Cubic BaIn3 from first principles

BaIn3 was built from CaPb3 (Pm-3m) by replacing Pb by In, then replacing Ca by Ba.

The geometry is from PBEsol (VASP, 520 eV cutoff) under symmetry constraints. Values from the machine-learned potential PET-MAD-S 1.6, r2SCAN (VASP) and LDA (GPAW) follow a separate relaxation.

Computing times, on virtual CPUs of a shared Intel Xeon server
Method | k-points | One run
PBEsol (VASP) | 7×7×7 | not given
LDA (GPAW) | 7×7×7 | 35 s on 2 CPUs
r2SCAN (VASP) | 7×7×7 | not given
PET-MAD-S 1.6 | n/a | under 1 s on 1 CPU
One run is the wall time to compute the 4-atom cell from scratch, at fixed geometry with those k-points, plus any analysis of its bands, orbitals and charges, which differs between methods.

A machine-learned potential finds that this structure, once disturbed, distorts and gains at least 86 meV per atom. The density of states is a broadened average over interpolated bands, and can be 20% or more from the value at the Fermi level itself.

The crystal is cubic (Pm-3m). Its primitive cell in POSCAR format:
BaIn3
1.0
4.9109 0 0
0 4.9109 0
0 0 4.9109
Ba In
1 3
Direct
0 0 0
0 0.5 0.5
0.5 0.5 0
0.5 0 0.5

At 0 K, PBEsol finds no imaginary vibration at the zone centre, though PET-MAD-S 1.6 finds a vibration that is very soft or unstable.

Formation energy (eV/atom): PBEsol gives −0.293, PET-MAD-S 1.6 gives −0.364, r2SCAN gives −0.333, LDA gives −0.304
Volume per atom (Å³): PBEsol gives 29.61, PET-MAD-S 1.6 gives 31.10, r2SCAN gives 31.16, LDA gives 28.36
Bulk modulus (GPa): PBEsol gives 37, PET-MAD-S 1.6 gives 31, r2SCAN gives 34, LDA gives 41
Density of states at E_F (states/eV per atom): PBEsol gives 0.62, r2SCAN gives 0.59, LDA gives 0.59
Shear modulus (GPa): PBEsol gives 23, PET-MAD-S 1.6 gives 19, r2SCAN gives 22, LDA gives 25
Debye temperature from elasticity (K): PBEsol gives 198, PET-MAD-S 1.6 gives 182, r2SCAN gives 194, LDA gives 203
Highest phonon at Γ (cm⁻¹): PBEsol gives 121, PET-MAD-S 1.6 gives 117, r2SCAN gives 118, LDA gives 127

It has no band gap in PBEsol.